Relaxed structures: TiNbCSn

One point defect at a time was put into TiNbCSn: C vacancy (next to 6 Nb); Nb vacancy. The perfect cell has 32 atoms. Its lattice was held, and the atoms relaxed.

TiNbCSn (P-3m1), relaxed in PBEsol:
{"group": "P-3m1", "cell": {"a": 3.183, "c": 13.724}, "sites": [["C", "1a", 0, 0, 0], ["C", "1b", 0, 0, 0.5], ["Nb", "2d", "1/3", "2/3", 0.5845], ["Sn", "2d", "1/3", "2/3", 0.2457], ["Ti", "2d", "1/3", "2/3", 0.9205]]}

TiNbCSn (P-3m1), relaxed in r2SCAN+SOC:
{"group": "P-3m1", "cell": {"a": 3.21, "c": 13.797}, "sites": [["C", "1a", 0, 0, 0], ["C", "1b", 0, 0, 0.5], ["Nb", "2d", "1/3", "2/3", 0.4157], ["Sn", "2d", "1/3", "2/3", 0.7539], ["Ti", "2d", "1/3", "2/3", 0.0796]]}

A neutral C vacancy (next to 6 Nb) in TiNbCSn (P-3m1), 32-atom cell, relaxed in r2SCAN:
{"group": "P-3m1", "cell": {"a": 6.42, "c": 13.801}, "sites": [["C", "1a", 0, 0, 0], ["C", "3e", 0, 0.5, 0], ["C", "3f", 0, 0.5, 0.5], ["Nb", "2d", "1/3", "2/3", 0.5844], ["Nb", "6i", 0.1645, 0.3289, 0.4159], ["Sn", "2d", "1/3", "2/3", 0.2486], ["Sn", "6i", 0.1668, 0.3336, 0.7542], ["Ti", "2d", "1/3", "2/3", 0.9212], ["Ti", "6i", 0.1667, 0.3334, 0.0799]]}

A neutral C vacancy (next to 6 Nb) in TiNbCSn (P-3m1), 32-atom cell, relaxed in PBEsol:
{"group": "P-3m1", "cell": {"a": 6.365, "c": 13.724}, "sites": [["C", "1a", 0, 0, 0], ["C", "3e", 0, 0.5, 0], ["C", "3f", 0, 0.5, 0.5], ["Nb", "2d", "1/3", "2/3", 0.5845], ["Nb", "6i", 0.1656, 0.3311, 0.4152], ["Sn", "2d", "1/3", "2/3", 0.2478], ["Sn", "6i", 0.1667, 0.3334, 0.7543], ["Ti", "2d", "1/3", "2/3", 0.9211], ["Ti", "6i", 0.1667, 0.3334, 0.0798]]}

A neutral C vacancy (next to 6 Nb) in TiNbCSn (P-3m1), 32-atom cell, relaxed in r2SCAN+SOC:
{"group": "P-3m1", "cell": {"a": 6.42, "c": 13.797}, "sites": [["C", "1a", 0, 0, 0], ["C", "3e", 0, 0.5, 0], ["C", "3f", 0, 0.5, 0.5], ["Nb", "2d", "1/3", "2/3", 0.5844], ["Nb", "6i", 0.1644, 0.3288, 0.4158], ["Sn", "2d", "1/3", "2/3", 0.2486], ["Sn", "6i", 0.1668, 0.3336, 0.7543], ["Ti", "2d", "1/3", "2/3", 0.9212], ["Ti", "6i", 0.1667, 0.3335, 0.0799]]}

A neutral Nb vacancy in TiNbCSn (P-3m1), 32-atom cell, relaxed in r2SCAN:
{"group": "P3m1", "cell": {"a": 6.42, "c": 13.801}, "sites": [["C", "1b", "1/3", "2/3", 0.4964], ["C", "1b", "1/3", "2/3", 0.9992], ["C", "3d", 0.3337, 0.1669, 0.4971], ["C", "3d", 0.3341, 0.167, 0.0005], ["Nb", "1c", "2/3", "1/3", 0.5943], ["Nb", "3d", 0.163, 0.326, 0.5816], ["Nb", "3d", 0.5053, 0.0106, 0.4172], ["Sn", "1a", 0, 0, 0.7541], ["Sn", "1c", "2/3", "1/3", 0.2462], ["Sn", "3d", 0.0044, 0.5022, 0.7538], ["Sn", "3d", 0.1634, 0.3268, 0.2483], ["Ti", "1a", 0, 0, 0.0807], ["Ti", "1c", "2/3", "1/3", 0.92], ["Ti", "3d", 0.0015, 0.5008, 0.079], ["Ti", "3d", 0.1664, 0.3328, 0.9204]]}

A neutral Nb vacancy in TiNbCSn (P-3m1), 32-atom cell, relaxed in PBEsol:
{"group": "P3m1", "cell": {"a": 6.365, "c": 13.724}, "sites": [["C", "1b", "1/3", "2/3", 0.4968], ["C", "1b", "1/3", "2/3", 0.9993], ["C", "3d", 0.3318, 0.1659, 0.4967], ["C", "3d", 0.3339, 0.1669, 0.0005], ["Nb", "1c", "2/3", "1/3", 0.5931], ["Nb", "3d", 0.1634, 0.3269, 0.5821], ["Nb", "3d", 0.5048, 0.0096, 0.4169], ["Sn", "1a", 0, 0, 0.7544], ["Sn", "1c", "2/3", "1/3", 0.246], ["Sn", "3d", 0.0036, 0.5018, 0.754], ["Sn", "3d", 0.1635, 0.327, 0.2485], ["Ti", "1a", 0, 0, 0.0807], ["Ti", "1c", "2/3", "1/3", 0.9202], ["Ti", "3d", 0.0013, 0.5007, 0.0791], ["Ti", "3d", 0.1664, 0.3329, 0.9205]]}

A neutral Nb vacancy in TiNbCSn (P-3m1), 32-atom cell, relaxed in r2SCAN+SOC:
{"group": "P3m1", "cell": {"a": 6.42, "c": 13.797}, "sites": [["C", "1b", "1/3", "2/3", 0.4965], ["C", "1b", "1/3", "2/3", 0.9992], ["C", "3d", 0.3338, 0.1669, 0.4972], ["C", "3d", 0.3341, 0.167, 0.0005], ["Nb", "1c", "2/3", "1/3", 0.5942], ["Nb", "3d", 0.163, 0.326, 0.5816], ["Nb", "3d", 0.5053, 0.0106, 0.4173], ["Sn", "1a", 0, 0, 0.7541], ["Sn", "1c", "2/3", "1/3", 0.2463], ["Sn", "3d", 0.0044, 0.5022, 0.7538], ["Sn", "3d", 0.1634, 0.3269, 0.2483], ["Ti", "1a", 0, 0, 0.0807], ["Ti", "1c", "2/3", "1/3", 0.92], ["Ti", "3d", 0.0015, 0.5008, 0.079], ["Ti", "3d", 0.1664, 0.3328, 0.9204]]}
